Relaxed structures: PdNiCuIn2

One point defect at a time was put into PdNiCuIn2: Ni vacancy; In-on-Pd antisite. The perfect cell has 30 atoms. Its lattice was held, and the atoms relaxed.

A neutral Ni vacancy in PdNiCuIn2 (P3m1), 30-atom cell, relaxed in r2SCAN:
{"group": "P31m", "cell": {"a": 7.471, "c": 10.464}, "sites": [["Cu", "3c", 0, 0.3316, 0.1707], ["Cu", "3c", 0, 0.3455, 0.6714], ["In", "1a", 0, 0, 0.3066], ["In", "1a", 0, 0, 0.7936], ["In", "2b", "1/3", "2/3", 0.3025], ["In", "2b", "1/3", "2/3", 0.8036], ["In", "3c", 0, 0.6648, 0.0438], ["In", "3c", 0, 0.6884, 0.5467], ["Ni", "1a", 0, 0, 0.0593], ["Ni", "2b", "1/3", "2/3", 0.059], ["Ni", "2b", "1/3", "2/3", 0.5581], ["Pd", "3c", 0, 0.3284, 0.9226], ["Pd", "3c", 0, 0.3374, 0.4236]]}

A neutral Ni vacancy in PdNiCuIn2 (P3m1), 30-atom cell, relaxed in PBEsol:
{"group": "P31m", "cell": {"a": 7.432, "c": 10.398}, "sites": [["Cu", "3c", 0, 0.3315, 0.1714], ["Cu", "3c", 0, 0.3473, 0.672], ["In", "1a", 0, 0, 0.3073], ["In", "1a", 0, 0, 0.7928], ["In", "2b", "1/3", "2/3", 0.3013], ["In", "2b", "1/3", "2/3", 0.8029], ["In", "3c", 0, 0.6651, 0.0446], ["In", "3c", 0, 0.6914, 0.5473], ["Ni", "1a", 0, 0, 0.0583], ["Ni", "2b", "1/3", "2/3", 0.0571], ["Ni", "2b", "1/3", "2/3", 0.5568], ["Pd", "3c", 0, 0.3287, 0.9232], ["Pd", "3c", 0, 0.3403, 0.4241]]}

A neutral In-on-Pd antisite in PdNiCuIn2 (P3m1), 30-atom cell, relaxed in r2SCAN:
{"group": "P31m", "cell": {"a": 7.471, "c": 10.464}, "sites": [["Cu", "1a", 0, 0, 0.1704], ["Cu", "1a", 0, 0, 0.6677], ["Cu", "2b", "1/3", "2/3", 0.1758], ["Cu", "2b", "1/3", "2/3", 0.6691], ["In", "1a", 0, 0, 0.9153], ["In", "3c", 0, 0.3318, 0.5427], ["In", "3c", 0, 0.3521, 0.0655], ["In", "3c", 0, 0.6339, 0.7974], ["In", "3c", 0, 0.6679, 0.3002], ["Ni", "3c", 0, 0.6652, 0.5546], ["Ni", "3c", 0, 0.6862, 0.0505], ["Pd", "1a", 0, 0, 0.4224], ["Pd", "2b", "1/3", "2/3", 0.4231], ["Pd", "2b", "1/3", "2/3", 0.9276]]}

A neutral In-on-Pd antisite in PdNiCuIn2 (P3m1), 30-atom cell, relaxed in PBEsol:
{"group": "P31m", "cell": {"a": 7.432, "c": 10.398}, "sites": [["Cu", "1a", 0, 0, 0.1703], ["Cu", "1a", 0, 0, 0.6675], ["Cu", "2b", "1/3", "2/3", 0.1764], ["Cu", "2b", "1/3", "2/3", 0.6696], ["In", "1a", 0, 0, 0.9147], ["In", "3c", 0, 0.3322, 0.5432], ["In", "3c", 0, 0.3517, 0.066], ["In", "3c", 0, 0.6336, 0.7972], ["In", "3c", 0, 0.6679, 0.2998], ["Ni", "3c", 0, 0.6658, 0.5538], ["Ni", "3c", 0, 0.6859, 0.0498], ["Pd", "1a", 0, 0, 0.4224], ["Pd", "2b", "1/3", "2/3", 0.4237], ["Pd", "2b", "1/3", "2/3", 0.9283]]}
